Relaxed structures: PbSe

The amount of Au in strained PbSe was varied, by putting it in place of one Pb atom in cells of 32, 16 and 8 atoms. In each cell the atoms and the lattice normal to the strained plane relaxed.

Au substituting for Pb in PbSe (I4/mmm), under +1% of biaxial strain in the (001) plane, 6.25% Au, relaxed in PBEsol (GPAW):
{"group": "I4/mmm", "cell": {"a": 12.464, "c": 11.973}, "sites": [["Au", "2a", 0, 0, 0], ["Pb", "2b", 0, 0, 0.5], ["Pb", "4c", 0, 0.5, 0], ["Pb", "8h", 0.2476, 0.2476, 0], ["Pb", "16n", 0, 0.2493, 0.2474], ["Se", "4d", 0, 0.5, 0.25], ["Se", "4e", 0, 0, 0.2178], ["Se", "8f", 0.25, 0.25, 0.25], ["Se", "8i", 0, 0.2525, 0], ["Se", "8j", 0, 0.2467, 0.5]]}

Au substituting for Pb in PbSe (I4/mmm), under +1% of biaxial strain in the (001) plane, 12.5% Au, relaxed in PBEsol (GPAW):
16
Lattice="-4.4065 4.4065 5.8966 4.4065 -4.4065 5.8966 4.4065 4.4065 -5.8966" pbc="T T T"
Se 4.395 4.395 -3.295
Pb 2.251 2.251 -2.973
Pb 4.432 0.037 0
Au 0.173 0.173 0
Se 2.155 2.155 0
Se 6.503 2.19 0
Pb 0.037 4.432 0
Pb 4.402 4.402 0
Se 2.19 6.503 0
Pb 2.236 -2.17 2.948
Se 4.365 -0.042 2.948
Pb -2.17 2.236 2.948
Se -0.042 4.365 2.948
Pb 2.251 2.251 2.973
Se 4.395 4.395 3.295
Se 2.084 2.084 5.897

Au substituting for Pb in PbSe (I4/mmm), under +1% of biaxial strain in the (001) plane, 25% Au, relaxed in PBEsol (GPAW):
8
Lattice="4.4065 -4.4065 -0.0002 -4.4065 -4.4065 -0.0002 -4.4065 -0.0003 -5.7443" pbc="T T T"
Se 0.023 -4.477 -3.091
Pb -2.18 -6.476 -2.886
Pb -2.18 -2.069 -2.886
Se -4.384 -4.477 -2.681
Au 0.023 -7.911 -0.013
Pb 0.023 -4.661 -0.014
Se -2.045 -2.648 -0.014
Se 2.091 -2.648 -0.014
